Mg2V2SO5 (Amm2)

Mg2V2SO5 was built from MgVO3 (Cmc21) by replacing 16.7% of the O by S in an ordered pattern.

How was it computed?
Our DFT code relaxed the cell in HSE06, with our DFT code's soft PAW datasets, plane waves to 420 eV, Gaussian smearing of 0.02 eV, and energies, forces and stresses corrected to twice the k-points along each axis by r2SCAN's change. That geometry also served for G0W0@HSE06 (VASP).

Computing times, on virtual CPUs of a shared AMD EPYC server
Method | k-points | One run
HSE06 (our DFT code) | 3×3×3 | 2 min on 1 CPU
r2SCAN (our DFT code) | 5×5×5 | 95 s on 1 CPU
r2SCAN+rVV10 (our DFT code) | 5×5×5 | 48 s on 1 CPU
G0W0@HSE06 (VASP) | 2×2×2 | not given
evGW0@r2SCAN (VASP) | 2×2×2 | not given
PBEsol+DMFT (w2dynamics) | 6×8×8 | not given
One run is the wall time to compute the 10-atom cell from scratch, at fixed geometry with those k-points, plus any analysis of its bands, orbitals and charges, which differs between methods. Semilocal runs correct the energies, forces and stresses of HSE06 (our DFT code) for a coarse k-mesh, and a single run's time leaves them out. DMFT's k-points and times are for primitive cells, which can have fewer atoms, and one run covers its bands and all the iterations of its loop.

A machine-learned potential finds that this structure, once disturbed, distorts and gains at least 7 meV per atom. The G0W0@HSE06 gap is rough, as its basis and k-mesh aren't fully converged. The formation energy's elemental references include the S8 molecule. The HSE06 k-mesh is coarse, which can put its gap about 0.05 eV off. Bulk Mg2V2SO5 was computed with parallel spins. At its relaxed geometry under PBEsol, the lower of two antiparallel starts ends within 15 meV per magnetic atom, so the true order is left open.

What does the calculation predict?
Method | Band gap (eV) | Formation energy (eV/atom) | Spin moment per atom (μB) | Volume per atom (Å³)
HSE06 | 3.18 | −2.433 | 0.20 | 15.12
G0W0@HSE06 | 3.62 | n/a | n/a | n/a

The self-consistent evGW0@r2SCAN in the program VASP gives a band gap of 2.79 eV. Local-orbital PBEsol in the program GPAW disagrees on the band gap, giving 0.37 eV. PBEsol in our DFT code disagrees on the band gap, giving 0.39 eV. Dynamical mean-field theory (PBEsol+DMFT in w2dynamics; U = 5.8 eV and J = 0.64 eV on V d; a static U of 8 eV on O p and 3 eV on S p) describes the paramagnet at 600 K. Such results depend on U and J, and a gap is typically 0.6 eV off. The paramagnet is an insulator, whose states are 89% V d just below the gap and 72% just above. It has a gap of about 0.7 eV and unscreened d moments of up to 1.1 μB.

What is known of its stability?
At 0 K, HSE06 finds it unstable, with imaginary vibration at the zone centre (down to 48i cm⁻¹).

Where are the atoms?
data_Mg2V2SO5
_symmetry_space_group_name_H-M 'Amm2'
_symmetry_Int_Tables_number 38
_cell_length_a 5.225
_cell_length_b 5.257
_cell_length_c 11.007
_cell_angle_alpha 90
_cell_angle_beta 90
_cell_angle_gamma 90
loop_
_atom_site_label
_atom_site_fract_x
_atom_site_fract_y
_atom_site_fract_z
S1 0 0 0.2635
O1 0.5 0 0.7261
O2 0.2552 0.2635 0.0041
Mg1 0 0 0.0522
Mg2 0.5 0 0.917
V1 0 0 0.4486
V2 0.5 0 0.5762